Computed properties of CrZnSSe (Cm)

CrZnSSe was built from MnZnSSe (R3m; itself made from MnSe by substitution) by replacing Mn by Cr.

GPAW relaxed the cell in PBE, with GPAW's PBE PAW data sets, plane waves to 600 eV, Gaussian smearing of 0.1 eV.

Computing times, on virtual CPUs of a shared server
Method | k-points | One run
PBE (GPAW) | 10×6×6 | 3.5 min on 8 CPUs
One run is the wall time to compute the 8-atom cell from scratch, at fixed geometry with those k-points, plus any analysis of its bands, orbitals and charges, which differs between methods.

The density of states is a broadened average over interpolated bands, and can be 20% or more from the value at the Fermi level itself. The formation energy's elemental references include the S8 molecule. Bulk CrZnSSe was computed with one antiparallel order, which can lower its symmetry. At its relaxed geometry under PBE, the parallel order ends about 45 meV per magnetic atom lower, so the moment, gap and stability given are not the ground state's.

Monoclinic, Cm (No. 8), with a = 6.944 Å, b = 3.867 Å, c = 6.926 Å, β = 110.7°
S 2a (0.871, 0, 0.621)
Cr 2a (0.502, 0, 0.516)
Zn 2a (0.000, 0, 0.986)
Se 2a (0.377, 0, 0.127)

Property | PBE
Formation energy (eV/atom) | −0.472
Volume per atom (Å³) | 21.75
Density of states within 0.4 eV of E_F (states/eV per atom) | 0.53

It has no band gap in PBE, and the states at the Fermi level are mainly Cr d.

The machine-learned potential MACE-MPA-0 relaxes the crystal into a higher symmetry, or very nearly so.